Monoclinic Lu2V3O8 from first principles

This crystal was modelled from Sc2V3O8 (C2/m) by replacing Sc by Lu.

The geometry is from r2SCAN (VASP, 520 eV cutoff) under symmetry constraints. Single-point runs followed with the hybrid HSE06 (VASP). Values from PBEsol (VASP) follow a separate relaxation.

Computing times, on virtual CPUs of a shared Intel Xeon server
Method | k-points | One run
r2SCAN (VASP) | 7×7×7 | not given
PBEsol (VASP) | 7×7×7 | not given
HSE06 (VASP) | 4×4×4 | not given
PBEsol+DMFT (w2dynamics) | 8×6×6 | 19 min on 8 CPUs
One run is the wall time to compute the 13-atom cell from scratch, at fixed geometry with those k-points, plus any analysis of its bands, orbitals and charges, which differs between methods. DMFT's k-points and times are for primitive cells, which can have fewer atoms, and one run covers its bands and all the iterations of its loop.

A machine-learned potential finds that this structure, once disturbed, distorts and gains at least 7 meV per atom. The density of states is a broadened average over interpolated bands, and can be 20% or more from the value at the Fermi level itself. The spins were started parallel, and another order may lie lower.

Property | Method and value
Band gap (eV) | r2SCAN gives 0.08, HSE06 gives 1.66, PBEsol gives 0.00
Formation energy (eV/atom) | r2SCAN gives −3.173, PBEsol gives −2.890
Spin moment per atom (μB) | r2SCAN gives 0.38, HSE06 gives 0.38, PBEsol gives 0.38
Volume per atom (Å³) | r2SCAN gives 11.62, PBEsol gives 11.39
Density of states within 0.4 eV of E_F (states/eV per atom) | PBEsol gives 0.53

The r2SCAN gap is so narrow that the bands may be crossed or inverted. Dynamical mean-field theory (PBEsol+DMFT in w2dynamics; U = 5.8 eV and J = 0.64 eV on V d; a static U of 8 eV on O p; no 4f states) describes the paramagnet at 600 K. Such results depend on U and J, and some true Mott insulators stay metals. The paramagnet is a metal whose carriers scatter off the localised d electrons of V, so no mass enhancement is given. It has unscreened d moments of up to 1.9 μB. These are doubtful, since the loop parted the V sites' d counts by 0.3 electrons, which may be an artefact of its fixed density.

At 0 K, the machine-learned potential SevenNet-0 finds it unstable, with imaginary vibration at the zone centre (down to 399i cm⁻¹).

data_Lu2V3O8
_symmetry_space_group_name_H-M 'C2/m'
_symmetry_Int_Tables_number 12
_cell_length_a 10.903
_cell_length_b 5.847
_cell_length_c 5.059
_cell_angle_alpha 90
_cell_angle_beta 110.41
_cell_angle_gamma 90
loop_
_atom_site_label
_atom_site_fract_x
_atom_site_fract_y
_atom_site_fract_z
O1 0.1021 0 0.419
O2 0.3885 0 0.5643
O3 0.3861 0.2704 0.0958
Lu1 0.7296 0 0.1708
V1 0 0 0
V2 0 0.2673 0.5